Sc4PS2 (Cmcm)

Sc4PS2 was derived from Sc4AsS2 (Cmcm) by replacing As by P.

VASP relaxed the cell in r2SCAN, with PBE PAW potentials (P, S, Sc_sv), a 450 eV cutoff, Gaussian smearing of 0.1 eV. A copy was also relaxed with PBEsol (Quantum ESPRESSO).

Computing times, on virtual CPUs of a shared Intel Xeon server
Method | k-points | One run
r2SCAN (VASP) | 9×9×3 | not given
PBEsol (Quantum ESPRESSO) | 9×9×3 | 5.1 min on 8 CPUs
One run is the wall time to compute the 14-atom cell from scratch, at fixed geometry with those k-points, plus any analysis of its bands, orbitals and charges, which differs between methods.

A machine-learned potential finds that this structure, once disturbed, distorts and gains at least 14 meV per atom. The formation energy's elemental references include orthorhombic P and the S8 molecule. The density of states is a broadened average over interpolated bands, and can be 20% or more from the value at the Fermi level itself. The k-mesh alone can make changes of about 3% in the density of states, so its trend here is hardly resolved.

The crystal is orthorhombic (Cmcm). Its primitive cell in POSCAR format:
Sc4PS2
1.0
1.8214 -5.9583 0
1.8214 5.9583 0
0 0 12.1112
S Sc P
4 8 2
Direct
0.6368 0.3632 0.0627
0.3632 0.6368 0.9373
0.3632 0.6368 0.5627
0.6368 0.3632 0.4373
0 0 0
0 0 0.5
0.5512 0.4488 0.25
0.4488 0.5512 0.75
0.724 0.276 0.6243
0.276 0.724 0.3757
0.276 0.724 0.1243
0.724 0.276 0.8757
0.8943 0.1057 0.25
0.1057 0.8943 0.75

At 0 K, the machine-learned potential MACE-MPA-0 finds it unstable, with imaginary vibration at the zone centre (down to 77i cm⁻¹).

Property | Method and value
Formation energy (eV/atom) | r2SCAN gives −1.699, PBEsol gives −1.639
Volume per atom (Å³) | r2SCAN gives 18.78, PBEsol gives 18.04
Density of states within 0.4 eV of E_F (states/eV per atom) | r2SCAN gives 0.56, PBEsol gives 0.59

It has no band gap in r2SCAN, and the states at the Fermi level are mainly Sc d. r2SCAN in the program GPAW has no result, as it didn't converge within the allowed steps.